Relaxed structures from a DFT study of interstitial C in YOF (R-3m)

They can include metastable forms and reference structures, such as a clean host or a free molecule. Learned potentials proposed many of the starting structures, and made any amorphous part.

A periodic cell (CF44O44Y44, charge +1, atomic moments summing to 0.8 μB), relaxed in r2SCAN:
133
Lattice="-1.8981 -1.0959 12.5995 -11.3886 2.1917 -6.2998 3.7962 -10.9587 -6.2998" pbc="T T T"
O -7.594 -8.764 -10.298
O -5.694 -7.663 -8.597
O -7.596 -4.395 -8.581
Y -5.725 -5.514 -8.052
Y -7.61 -8.793 -8.032
Y -3.798 -8.771 -8.028
F -1.901 -9.854 -6.994
F -7.574 -6.582 -7.005
F -3.775 -6.509 -6.99
F -9.485 -3.283 -6.983
F -7.535 -2.21 -5.661
F -7.604 -8.767 -5.625
F -0.005 -8.802 -5.583
F -3.796 -8.737 -5.634
F -9.49 -5.498 -5.627
F -5.698 -5.485 -5.635
F -9.491 1.119 -5.606
F -1.862 -5.528 -5.524
Y -5.714 -9.856 -4.574
Y -1.896 -9.874 -4.556
Y -7.603 -6.582 -4.579
Y -9.488 -3.286 -4.597
Y -5.678 -3.286 -4.588
Y -7.593 0.002 -4.571
Y 1.88 -9.89 -4.55
Y -3.808 -6.587 -4.542
Y 0.014 -6.603 -4.492
O -7.591 -4.381 -4.052
O -5.703 -7.672 -4.018
O -1.906 -7.684 -3.976
O 1.895 -7.693 -3.982
O -3.786 -4.385 -4.028
O -9.479 -1.097 -4.033
O -5.699 -1.092 -4.019
O -5.707 -9.857 -2.294
O -1.906 -9.862 -2.279
O 1.88 -9.869 -2.265
O -7.606 -6.576 -2.316
O -3.809 -6.572 -2.283
O 0 -6.587 -2.254
O -9.482 -3.279 -2.323
O -5.693 -3.28 -2.324
O -1.893 -3.287 -2.275
O -11.407 -0.02 -2.291
O -7.598 0.018 -2.301
O -3.794 -0.016 -2.29
Y -5.708 -7.683 -1.76
Y -7.607 -4.365 -1.812
Y -3.786 -4.371 -1.76
Y -9.499 -1.09 -1.75
Y -9.489 -7.682 -1.741
Y -1.917 -7.669 -1.712
Y 1.893 -7.681 -1.71
Y 0.005 -4.384 -1.721
Y -5.702 -1.096 -1.739
Y -1.896 -1.1 -1.718
F -5.749 -5.457 -0.777
F -3.81 -8.767 -0.67
F -7.582 -8.746 -0.672
F -9.488 -5.501 -0.699
F -1.887 -5.483 -0.67
F -7.603 -2.173 -0.713
F -3.81 -2.2 -0.678
F 0.005 -2.193 -0.674
F -9.493 1.108 -0.699
F -0.062 -8.747 -0.639
F -3.828 -4.429 0.6
F -7.693 -4.342 0.597
F -0.01 -10.966 0.686
F -9.5 -7.672 0.696
F -5.664 -7.611 0.682
F -0.009 -4.383 0.697
F -9.511 -1.072 0.672
F -5.71 -1.074 0.671
F -1.91 -1.117 0.7
F -2.041 -7.597 0.796
Y -5.898 -5.373 1.452
Y -7.607 -8.764 1.731
Y -0.011 -8.774 1.742
Y -9.543 -5.478 1.739
Y -11.403 -2.19 1.736
Y -3.828 -2.246 1.746
Y 0.003 -2.184 1.737
Y -7.653 -2.126 1.718
Y -3.816 -8.806 1.758
Y -1.869 -5.437 1.773
O -5.83 -3.237 2.226
O -1.917 -9.871 2.291
O 1.886 -9.868 2.281
O -5.695 -9.842 2.294
O 0.016 -6.58 2.268
O -7.608 -6.534 2.275
O -9.505 -3.286 2.294
O -1.883 -3.293 2.293
O -11.397 0.001 2.291
O -7.612 0.035 2.291
O -3.807 -0.035 2.301
O -3.95 -6.454 2.447
C -4.3 -5.25 3.145
O -5.51 -5.537 3.856
O -3.759 -8.76 4.029
O -0.002 -8.787 4.003
O -11.383 -2.191 4.018
O -7.603 -2.168 4.018
O -3.811 -2.187 4.017
O -1.798 -5.577 4.069
Y -5.681 -3.23 4.525
Y -1.873 -9.912 4.572
Y 0.071 -6.6 4.569
Y -9.486 -3.283 4.555
Y -1.933 -3.344 4.558
Y -11.392 -0.002 4.566
Y -7.605 0.013 4.569
Y -3.808 -0.004 4.573
Y -3.61 -6.698 4.845
F -7.459 -4.457 5.499
F 0 -10.973 5.629
F 0.02 -4.393 5.62
F -9.497 -1.085 5.623
F -5.708 -1.099 5.611
F -1.91 -1.124 5.61
F -1.825 -7.75 5.704
F -3.814 -4.439 5.7
F 0.003 -6.585 7.003
F -5.702 -3.274 6.969
F -1.901 -3.302 6.984
F -7.6 0.022 6.999
Y -5.695 -1.104 8.033
Y -1.905 -1.1 8.033
Y -3.788 -4.368 8.061
O -1.895 -5.489 8.61
O -3.798 -2.194 8.6
O -1.898 -1.1 10.316

A periodic cell (CF44O44Y44, charge +3, atomic moments summing to 0.7 μB), relaxed in r2SCAN:
133
Lattice="-1.8981 -1.0959 12.5995 -11.3886 2.1917 -6.2998 3.7962 -10.9587 -6.2998" pbc="T T T"
O -7.591 -8.762 -10.304
O -5.695 -7.677 -8.608
O -7.594 -4.387 -8.583
Y -3.805 -8.788 -8.06
Y -7.562 -8.761 -8.039
Y -5.685 -5.484 -8.042
F -1.889 -9.87 -6.992
F -3.836 -6.633 -6.992
F -9.488 -3.262 -6.975
F -7.461 -6.509 -6.886
F -7.561 -8.753 -5.607
F -3.77 -8.804 -5.595
F 0.003 -8.767 -5.599
F -9.485 -5.464 -5.622
F -2.054 -5.507 -5.635
F -7.574 -2.176 -5.593
F -9.511 1.093 -5.633
F -5.402 -5.333 -5.343
Y -3.793 -6.77 -4.597
Y -9.51 -3.282 -4.557
Y -5.759 -3.209 -4.553
Y -7.629 0.008 -4.569
Y -1.872 -9.895 -4.546
Y 1.918 -9.832 -4.499
Y 0.028 -6.637 -4.542
Y -7.568 -6.523 -4.542
O -5.698 -7.718 -4.021
O -1.884 -7.687 -3.988
O 1.893 -7.658 -3.98
O -7.604 -4.347 -4.01
O -9.498 -1.101 -4.013
O -5.7 -1.088 -3.98
O -3.455 -3.797 -3.745
C -2.855 -2.772 -3.025
O -3.842 -6.493 -2.361
O -5.712 -9.88 -2.282
O -1.895 -9.853 -2.281
O -7.59 -6.561 -2.286
O -9.52 -3.276 -2.27
O -5.71 -3.346 -2.269
O -11.362 0.011 -2.305
O -7.587 -0.019 -2.293
O -3.754 0.045 -2.275
O 1.938 -9.824 -2.242
O 0.009 -6.588 -2.248
O -2.003 -3.252 -2.077
Y -5.733 -7.707 -1.742
Y -1.903 -7.679 -1.72
Y 1.932 -7.663 -1.689
Y -9.5 -7.632 -1.737
Y -7.644 -4.376 -1.712
Y 0.044 -4.427 -1.704
Y -9.48 -1.09 -1.729
Y -5.688 -1.097 -1.701
Y -3.958 -4.474 -1.469
Y -1.911 -0.923 -1.479
F -7.67 -8.802 -0.751
F -3.804 -8.727 -0.719
F -9.51 -5.485 -0.69
F -1.94 -5.467 -0.696
F -7.57 -2.193 -0.684
F -0.039 -2.174 -0.7
F -9.478 1.093 -0.671
F -0.003 -8.892 -0.593
F -5.741 -5.526 -0.62
F -3.836 -2.162 -0.569
F -9.482 -7.653 0.699
F -5.742 -7.709 0.66
F -1.89 -7.659 0.671
F -7.618 -4.386 0.692
F -0.014 -4.388 0.656
F -9.493 -1.123 0.682
F -5.703 -1.073 0.722
F -1.901 -1.055 0.748
F -3.821 -4.396 0.757
Y -7.602 -8.766 1.728
Y -3.818 -8.78 1.694
Y -9.493 -5.482 1.745
Y -1.886 -5.497 1.734
Y -11.337 -2.211 1.743
Y -7.594 -2.196 1.732
Y 0.022 -2.182 1.735
Y -9.463 1.052 1.737
Y -0.009 -8.745 1.753
Y -5.737 -5.494 1.767
Y -3.816 -2.178 1.783
O -5.709 -9.878 2.278
O -1.908 -9.869 2.252
O 1.934 -9.813 2.276
O -7.605 -6.577 2.315
O -3.817 -6.599 2.253
O 0.005 -6.585 2.29
O -9.496 -3.285 2.308
O -5.71 -3.29 2.284
O -1.889 -3.278 2.265
O -11.366 -0.017 2.291
O -7.589 -0.01 2.306
O -3.773 0.01 2.342
O -3.805 -8.79 3.97
O -0.023 -8.763 4.017
O -5.702 -5.49 4.018
O -1.889 -5.497 3.973
O -11.42 -2.22 4.003
O -7.599 -2.195 4.017
O -3.798 -2.186 4.032
Y -3.809 -6.632 4.468
Y -5.727 -3.275 4.533
Y -1.854 -3.259 4.475
Y -1.924 -9.833 4.564
Y -0.02 -6.568 4.578
Y -9.481 -3.296 4.578
Y -11.402 -0.024 4.561
Y -7.594 -0.005 4.566
Y -3.789 -0.003 4.581
F -3.732 -4.428 5.399
F -7.626 -4.416 5.639
F -9.525 -1.107 5.602
F -5.694 -1.05 5.633
F -1.865 -1.047 5.595
F 0.021 -10.903 5.675
F -1.96 -7.639 5.652
F -0.081 -4.355 5.653
F -5.644 -3.315 6.844
F -0.016 -6.573 7.004
F -1.977 -3.133 6.982
F -7.614 -0.016 6.983
F -3.765 -0.384 7.234
Y -3.567 -4.524 7.519
Y -5.791 -1.076 8.034
Y -1.722 -0.985 7.988
O -1.947 -5.477 8.564
O -4.197 -2.816 8.878
O -2.017 -1.11 10.209

A periodic cell (CF22O22Y22, charge +2), relaxed in r2SCAN:
67
Lattice="7.5924 -6.5752 0 -7.5924 -2.1917 6.2998 -1.8981 -7.6711 -6.2998" pbc="T T T"
F -0.009 -8.759 -5.611
Y 3.841 -13.167 -4.576
Y 1.951 -9.889 -4.546
Y -1.783 -9.824 -4.515
O 3.878 -11.024 -4.031
O 0.033 -10.915 -3.981
O -1.876 -7.696 -3.983
O 1.912 -7.695 -4.026
O -0.053 -13.155 -2.3
O 1.953 -9.887 -2.318
O -3.75 -6.612 -2.29
O 0.023 -6.615 -2.312
O -1.822 -9.879 -2.199
O 5.721 -9.889 -2.226
O 3.784 -6.609 -2.211
Y 1.875 -7.694 -1.782
Y 0.068 -10.956 -1.704
Y 3.838 -11.005 -1.743
Y -1.862 -7.689 -1.722
Y 5.687 -7.697 -1.688
Y -5.654 -7.541 -1.723
Y 0.02 -4.43 -1.69
Y -3.507 -11.058 -1.372
F -7.208 -8.988 -0.986
F 1.786 -12.102 -0.785
F -5.645 -11.821 -0.745
F -3.937 -8.871 -0.655
F 0.033 -8.805 -0.656
F 3.735 -8.842 -0.711
F -1.755 -5.556 -0.673
F 1.868 -5.399 -0.643
F 0.02 -2.241 -0.623
F -1.767 -12.131 -0.54
F -3.901 -4.993 0.453
F -1.725 -14.403 0.597
F 1.733 -7.538 0.588
F -1.957 -7.775 0.666
F 5.653 -7.663 0.734
F -5.711 -7.635 0.696
F 3.802 -4.309 0.67
F -3.715 -11.017 0.849
F 0.073 -10.973 0.77
F -0.081 -4.339 0.88
Y 3.48 -8.469 1.448
O -2.53 -3.455 1.518
Y -1.924 -5.693 1.678
Y -1.818 -12.095 1.834
Y -7.552 -8.784 1.753
Y -3.805 -8.802 1.798
Y -0.043 -8.829 1.76
Y -5.663 -5.521 1.765
Y 1.817 -5.4 1.759
O 1.966 -9.787 2.327
O -0.026 -6.664 2.296
O 3.722 -6.493 2.309
O -1.895 -9.89 2.352
O -3.775 -6.663 2.4
O -7.558 -6.61 2.359
C -2.132 -3.057 2.668
O -3.033 -2.381 3.391
O -5.669 -5.495 4.018
O -1.837 -5.436 4.02
O -0.005 -8.831 4.063
Y -3.77 -6.591 4.61
Y 0.019 -6.627 4.551
Y -5.79 -3.406 4.605
F -1.894 -7.657 5.631

A periodic cell (CF22O22Y22, charge +4), relaxed in r2SCAN:
67
Lattice="7.5924 -6.5752 0 -7.5924 -2.1917 6.2998 -1.8981 -7.6711 -6.2998" pbc="T T T"
F 0.151 -8.707 -5.506
Y 3.793 -13.083 -4.474
Y 1.951 -9.841 -4.494
Y -1.799 -9.868 -4.396
O -1.888 -7.64 -3.958
O 0.067 -10.943 -3.924
O 3.856 -10.903 -3.93
O 1.95 -7.545 -3.889
O 5.743 -9.663 -2.251
O -0.02 -13.123 -2.226
O -5.656 -9.849 -2.178
O -1.855 -9.836 -2.2
O 1.93 -9.843 -2.239
O -3.811 -6.503 -2.245
O -0.019 -6.533 -2.229
Y -5.703 -7.593 -1.757
Y 0.038 -10.957 -1.667
Y -3.734 -10.937 -1.696
Y 3.793 -10.931 -1.667
Y 1.796 -7.709 -1.715
Y -1.922 -7.608 -1.713
Y 0.032 -4.376 -1.711
Y 5.725 -7.912 -0.998
F -0.481 -15.606 -0.909
F 2.233 -5.645 -0.904
F -3.803 -8.687 -0.754
F -5.63 -12.086 -0.655
F 0.029 -8.73 -0.722
F -1.91 -5.306 -0.663
F -1.912 -12.035 -0.625
F 1.918 -12.029 -0.6
F 3.741 -8.647 -0.579
F 0.125 -2.044 -0.536
F -5.946 -7.758 0.545
F -1.868 -7.529 0.635
F 0.145 -4.407 0.643
F -1.889 -14.197 0.73
F -3.844 -10.901 0.708
F 1.939 -7.596 0.68
F 3.824 -4.34 0.726
F 0.009 -10.885 0.756
F -3.847 -4.291 0.804
F -1.891 -1.126 1.102
Y -4.072 -8.629 1.425
Y 0.182 -8.616 1.5
Y -1.883 -12.112 1.739
Y -1.894 -5.458 1.736
Y -7.654 -8.75 1.805
Y -5.74 -5.387 1.8
Y 1.937 -5.428 1.789
O -1.973 -9.654 1.876
Y 3.785 -8.77 1.924
O -3.887 -6.618 2.305
O -7.596 -6.54 2.344
O 3.777 -6.547 2.34
O -1.839 -3.315 2.343
O 0.04 -6.593 2.362
O 1.801 -9.739 2.481
C -1.972 -9.133 3.042
O -0.839 -8.898 3.623
O -3.095 -8.919 3.657
O -1.907 -5.477 4.015
O -5.662 -5.471 4.078
Y -3.747 -6.48 4.609
Y -0.031 -6.435 4.611
Y -5.51 -3.367 4.723
F -1.893 -7.79 5.738

A periodic cell (CF22O22Y22, charge +4), relaxed in HSE06:
67
Lattice="7.5924 -6.5752 0 -7.5924 -2.1917 6.2998 -1.8981 -7.6711 -6.2998" pbc="T T T"
F -0.026 -8.668 -5.63
F 2.24 -11.817 -5.272
Y 1.767 -9.718 -4.67
Y -1.931 -9.837 -4.584
Y 3.766 -13.26 -4.508
O -0.032 -10.884 -4.109
O -1.911 -7.633 -3.967
O 1.84 -7.622 -4.023
O 4.456 -10.548 -3.55
C 5.181 -9.692 -2.92
O 0.003 -13.11 -2.388
O 1.975 -9.927 -2.41
O -5.764 -9.855 -2.314
O -1.929 -9.825 -2.337
O -3.916 -6.512 -2.316
O 0.041 -6.505 -2.279
Y -0.001 -10.886 -1.911
Y -3.861 -10.909 -1.816
Y -5.792 -7.7 -1.773
Y 1.95 -7.672 -1.786
O 5.575 -9.935 -1.738
Y -1.903 -7.685 -1.744
Y 0.138 -4.428 -1.663
Y 5.687 -7.438 -1.479
Y 3.546 -11.136 -1.415
F -1.879 -12.055 -1.036
F -7.726 -8.724 -0.763
F 0.063 -8.709 -0.82
F -5.743 -12.051 -0.714
F -3.869 -8.717 -0.719
F 3.733 -8.689 -0.659
F 2.066 -5.407 -0.666
F -0.014 -2.082 -0.719
F 1.709 -12.035 -0.591
F -2.025 -5.727 -0.54
F -2.044 -14.245 0.616
F -3.699 -11.028 0.647
F -0.14 -10.759 0.618
F -0.03 -4.34 0.604
F -5.809 -7.647 0.702
F 1.89 -7.619 0.655
F 5.694 -7.618 0.746
F -3.872 -4.359 0.751
F -1.912 -8.23 0.905
Y -1.692 -12.17 1.05
Y 0.153 -8.639 1.615
Y 3.753 -8.756 1.745
Y -3.977 -8.668 1.652
Y -1.911 -5.411 1.727
Y 1.93 -5.423 1.699
Y -7.653 -8.731 1.767
Y -5.749 -5.446 1.794
O -3.846 -6.542 2.221
O 0.009 -6.505 2.175
O 1.864 -9.847 2.282
O 3.772 -6.592 2.257
O -7.735 -6.475 2.292
O -1.93 -3.254 2.257
O -2.076 -10.787 2.804
O -0.161 -8.74 3.843
O -3.714 -8.752 3.882
O -1.922 -5.464 3.943
O -5.715 -5.478 3.994
Y -0.016 -6.57 4.374
Y -3.771 -6.529 4.467
Y -5.76 -3.257 4.532
F -1.997 -7.607 5.649

A periodic cell (CF22O22Y22, charge +3, net moment 1 μB), relaxed in HSE06:
67
Lattice="7.5924 -6.5752 0 -7.5924 -2.1917 6.2998 -1.8981 -7.6711 -6.2998" pbc="T T T"
F -0.006 -8.71 -5.615
F 2.172 -11.896 -5.384
Y -1.905 -9.863 -4.575
Y 1.849 -9.767 -4.61
Y 3.79 -13.253 -4.533
O 0 -10.909 -4.076
O -1.898 -7.654 -3.974
O 1.877 -7.663 -3.995
O 4.146 -10.425 -3.769
C 4.741 -9.428 -3.024
O 0.013 -13.13 -2.355
O -5.735 -9.852 -2.281
O 1.9 -9.906 -2.321
O -1.915 -9.84 -2.322
O -3.871 -6.455 -2.349
O 0.038 -6.518 -2.297
O 5.581 -9.904 -2.069
Y -0.011 -10.915 -1.861
Y -3.838 -10.924 -1.795
Y -5.745 -7.677 -1.757
Y -1.897 -7.668 -1.755
Y 1.94 -7.671 -1.752
Y 0.062 -4.41 -1.711
Y 3.606 -11.041 -1.466
Y 5.664 -7.516 -1.528
F -1.859 -12.085 -0.925
F 0.023 -8.683 -0.762
F -5.767 -12.072 -0.711
F -7.71 -8.752 -0.747
F -3.805 -8.647 -0.73
F -0.036 -2.125 -0.717
F 1.777 -12.054 -0.595
F 3.763 -8.723 -0.58
F -1.966 -5.645 -0.585
F 2.007 -5.412 -0.647
F -3.776 -10.96 0.518
F -0.105 -10.777 0.647
F -0.019 -4.35 0.621
F -2.017 -14.264 0.653
F -5.748 -7.707 0.701
F 1.906 -7.631 0.682
F 5.714 -7.627 0.737
F -3.834 -4.389 0.744
F -1.886 -8.094 0.931
Y -1.678 -12.179 1.193
Y 0.166 -8.658 1.638
Y -3.904 -8.74 1.715
Y -1.897 -5.448 1.743
Y 1.939 -5.43 1.715
Y -7.607 -8.774 1.755
Y 3.787 -8.765 1.771
Y -5.69 -5.478 1.784
O -7.653 -6.529 2.249
O 0.029 -6.521 2.215
O 1.9 -9.86 2.293
O -3.817 -6.57 2.26
O 3.8 -6.591 2.277
O -1.911 -3.275 2.263
O -2.323 -10.552 2.6
O -0.148 -8.783 3.849
O -3.764 -8.724 3.975
O -5.729 -5.49 3.994
O -1.907 -5.472 3.971
Y -0.012 -6.589 4.42
Y -3.784 -6.536 4.52
Y -5.739 -3.284 4.545
F -1.931 -7.645 5.626

A periodic cell (CF22O22Y22, charge +2), relaxed in HSE06:
67
Lattice="7.5924 -6.5752 0 -7.5924 -2.1917 6.2998 -1.8981 -7.6711 -6.2998" pbc="T T T"
F -0.049 -8.731 -5.653
Y -1.921 -9.863 -4.588
Y 1.844 -9.855 -4.562
Y 3.807 -13.198 -4.504
O -0.036 -10.969 -4.065
O 3.741 -10.973 -4.02
O -1.903 -7.681 -3.993
O 1.873 -7.659 -4.017
O -0.015 -13.166 -2.348
O -1.965 -9.884 -2.341
O 5.65 -9.91 -2.319
O 1.823 -9.83 -2.308
O -3.819 -6.586 -2.284
O -0.025 -6.575 -2.323
Y -3.872 -11.026 -1.785
Y -0.093 -10.952 -1.847
Y 3.743 -10.952 -1.782
Y -5.699 -7.705 -1.801
Y 5.717 -7.744 -1.77
Y -1.944 -7.706 -1.749
Y 1.862 -7.675 -1.748
Y -0.109 -4.462 -1.749
F 0.15 -2.309 -0.897
F 1.788 -12.041 -0.835
F 1.902 -5.357 -0.75
F -1.979 -12.088 -0.741
F -3.833 -8.823 -0.704
F 3.766 -8.763 -0.728
F -7.561 -8.745 -0.697
F -0.111 -8.701 -0.673
F -1.891 -5.502 -0.707
F -5.732 -12.136 -0.622
F -0.174 -10.932 0.54
F 5.75 -7.79 0.621
F 1.865 -7.629 0.628
F -3.88 -4.447 0.566
F -1.877 -14.242 0.709
F -3.843 -10.963 0.697
F -5.632 -7.578 0.69
F -0.043 -4.385 0.651
F -2.112 -7.587 0.816
F 3.812 -4.462 0.782
Y -6.012 -5.365 1.334
Y -1.992 -12.081 1.712
Y -3.84 -8.87 1.709
Y 3.754 -8.853 1.71
Y -7.62 -8.773 1.733
Y -0.093 -8.71 1.717
Y 1.882 -5.515 1.731
Y -1.861 -5.419 1.724
O 1.73 -9.87 2.189
O -1.939 -9.897 2.277
O 3.806 -6.652 2.258
O -0.025 -6.552 2.264
O -7.593 -6.501 2.289
O -1.903 -3.309 2.274
O -3.97 -6.333 2.434
C -4.29 -5.229 3.097
O -5.381 -5.462 3.813
O -3.759 -8.743 3.984
O -0.019 -8.749 3.993
O -1.904 -5.622 4.036
O -3.842 -2.202 3.968
Y -5.705 -3.193 4.524
Y 0.031 -6.576 4.551
Y -3.589 -6.787 4.91
F -1.823 -7.777 5.72

A periodic cell (CF22O22Y22, charge +1, net moment 1 μB), relaxed in HSE06:
67
Lattice="7.5924 -6.5752 0 -7.5924 -2.1917 6.2998 -1.8981 -7.6711 -6.2998" pbc="T T T"
F -0.048 -8.746 -5.639
Y -1.922 -9.87 -4.586
Y 1.854 -9.852 -4.562
Y 3.79 -13.19 -4.537
O -0.029 -10.967 -4.049
O 3.753 -10.969 -4.025
O -1.916 -7.679 -4.002
O 1.871 -7.658 -4.016
O -0.008 -13.164 -2.341
O -5.73 -9.87 -2.327
O -1.951 -9.884 -2.335
O 5.666 -9.89 -2.326
O 1.84 -9.838 -2.307
O -3.821 -6.583 -2.301
O -0.017 -6.574 -2.331
Y -3.864 -11.024 -1.78
Y -0.072 -10.957 -1.816
Y 3.764 -10.955 -1.78
Y -5.703 -7.701 -1.793
Y -1.938 -7.694 -1.758
Y 5.698 -7.721 -1.763
Y -0.068 -4.44 -1.781
Y 1.869 -7.673 -1.743
F 1.818 -12.043 -0.799
F 0.121 -2.289 -0.847
F -1.939 -12.068 -0.713
F -7.573 -8.774 -0.71
F -3.825 -8.802 -0.708
F 3.774 -8.778 -0.714
F -0.105 -8.709 -0.682
F -1.884 -5.497 -0.729
F 1.887 -5.4 -0.726
F -5.738 -12.107 -0.62
F -0.121 -10.923 0.582
F 5.741 -7.762 0.63
F 1.869 -7.632 0.621
F -3.841 -4.444 0.569
F -1.9 -14.257 0.683
F -3.842 -10.952 0.688
F -5.68 -7.622 0.664
F -0.047 -4.387 0.663
F 3.799 -4.437 0.75
F -2.087 -7.587 0.782
Y -5.923 -5.375 1.426
Y -1.976 -12.064 1.702
Y -7.626 -8.774 1.718
Y -3.85 -8.825 1.736
Y 3.747 -8.849 1.716
Y -0.089 -8.716 1.713
Y 1.877 -5.51 1.722
Y -1.895 -5.426 1.76
O 1.739 -9.81 2.197
O -1.948 -9.874 2.275
O -0.023 -6.563 2.26
O 3.796 -6.64 2.257
O -7.625 -6.536 2.258
O -1.91 -3.301 2.277
O -3.975 -6.457 2.431
C -4.326 -5.257 3.116
O -5.529 -5.538 3.821
O -3.784 -8.766 4.003
O -0.026 -8.769 3.996
O -1.831 -5.585 4.038
Y -5.69 -3.243 4.486
Y 0.039 -6.594 4.552
Y -3.633 -6.702 4.819
F -1.86 -7.749 5.682

A periodic cell (CF22O22Y22), relaxed in HSE06:
67
Lattice="7.5924 -6.5752 0 -7.5924 -2.1917 6.2998 -1.8981 -7.6711 -6.2998" pbc="T T T"
F -0.057 -8.779 -5.641
F 2.025 -11.981 -5.506
Y -1.922 -9.849 -4.576
Y 3.818 -13.161 -4.518
Y 1.879 -9.816 -4.519
O -0.027 -10.949 -4.045
O 1.857 -7.676 -4.02
O -1.884 -7.64 -3.989
O 3.916 -10.851 -3.867
C 4.27 -9.572 -3.138
O 5.569 -9.913 -2.429
O -0.006 -13.155 -2.308
O -5.714 -9.853 -2.28
O 1.735 -9.918 -2.255
O -1.934 -9.844 -2.326
O -3.813 -6.588 -2.287
O 0.036 -6.568 -2.28
Y -0.073 -10.965 -1.773
Y -3.826 -10.941 -1.764
Y 1.954 -7.745 -1.77
Y 5.652 -7.625 -1.817
Y 0.012 -4.415 -1.761
Y -5.707 -7.675 -1.726
Y -1.89 -7.661 -1.727
Y 3.661 -11.001 -1.542
F -0.128 -2.235 -0.78
F -5.735 -12.062 -0.686
F -1.905 -12.04 -0.748
F -3.79 -8.759 -0.69
F -7.602 -8.744 -0.666
F -0.041 -8.733 -0.676
F -1.906 -5.429 -0.707
F 1.942 -5.411 -0.656
F 1.848 -12.109 -0.646
F 3.821 -8.768 -0.561
F -3.812 -10.965 0.576
F 0.055 -10.922 0.639
F -1.938 -14.218 0.675
F -5.675 -7.695 0.707
F -1.917 -7.591 0.66
F 1.908 -7.632 0.665
F 5.726 -7.609 0.714
F -0.017 -4.374 0.671
F -3.821 -4.415 0.752
Y -1.796 -11.94 1.547
Y -7.593 -8.747 1.743
Y 0.055 -8.707 1.714
Y -1.903 -5.485 1.748
Y 1.905 -5.457 1.734
Y -3.774 -8.829 1.752
Y 3.793 -8.741 1.759
Y -5.68 -5.494 1.77
O -1.773 -9.726 2.23
O 1.907 -9.85 2.301
O -7.577 -6.568 2.287
O -3.797 -6.593 2.318
O 3.801 -6.564 2.302
O 0.01 -6.542 2.294
O -1.919 -3.274 2.276
O -3.81 -8.745 4.005
O 0.009 -8.743 4.019
O -5.714 -5.473 4.009
O -1.904 -5.464 3.998
Y -0.008 -6.578 4.55
Y -3.798 -6.564 4.559
Y -5.715 -3.282 4.556
F -1.921 -7.672 5.584

A periodic cell (CF22O22Y22, charge +4), relaxed in DD-RSH-CAM:
67
Lattice="7.5924 -6.5752 0 -7.5924 -2.1917 6.2998 -1.8981 -7.6711 -6.2998" pbc="T T T"
F -0.023 -8.665 -5.63
F 2.26 -11.805 -5.226
Y 1.751 -9.715 -4.674
Y -1.934 -9.836 -4.591
Y 3.766 -13.276 -4.519
O -0.04 -10.883 -4.111
O -1.906 -7.634 -3.967
O 1.844 -7.624 -4.021
O 4.482 -10.545 -3.517
C 5.193 -9.703 -2.894
O 0.005 -13.109 -2.394
O 1.967 -9.927 -2.41
O -5.759 -9.859 -2.313
O -1.933 -9.825 -2.342
O -3.92 -6.518 -2.329
O 0.039 -6.5 -2.287
Y -0.011 -10.888 -1.911
Y -3.859 -10.909 -1.818
Y -5.793 -7.703 -1.782
Y -1.903 -7.687 -1.757
Y 1.946 -7.674 -1.787
O 5.581 -9.946 -1.729
Y 0.151 -4.427 -1.666
Y 5.686 -7.431 -1.478
Y 3.541 -11.145 -1.417
F -1.875 -12.057 -1.036
F -0.129 -15.301 -0.782
F 0.053 -8.7 -0.824
F -5.747 -12.055 -0.706
F -3.865 -8.715 -0.717
F 3.728 -8.678 -0.664
F 2.065 -5.39 -0.663
F -0.01 -2.066 -0.724
F 1.712 -12.034 -0.589
F -2.053 -5.765 -0.521
F -2.044 -14.243 0.617
F -3.7 -11.035 0.642
F -0.148 -10.753 0.616
F 1.886 -7.617 0.65
F -0.038 -4.339 0.589
F -5.805 -7.655 0.702
F 5.701 -7.614 0.737
F -3.874 -4.353 0.746
F -1.912 -8.271 0.942
Y -1.702 -12.165 1.055
Y -3.982 -8.655 1.649
Y 0.161 -8.634 1.61
Y 3.756 -8.758 1.737
Y -1.912 -5.402 1.727
Y 1.928 -5.425 1.698
Y -7.648 -8.731 1.765
Y -5.744 -5.441 1.784
O -3.846 -6.536 2.221
O 0.008 -6.498 2.175
O 1.865 -9.842 2.283
O 3.771 -6.599 2.252
O -7.723 -6.477 2.278
O -1.929 -3.252 2.255
O -2.068 -10.814 2.84
O -0.162 -8.731 3.84
O -3.72 -8.746 3.878
O -1.925 -5.459 3.942
O -5.713 -5.475 3.986
Y -0.016 -6.559 4.374
Y -3.771 -6.526 4.456
Y -5.759 -3.255 4.528
F -2.009 -7.605 5.653
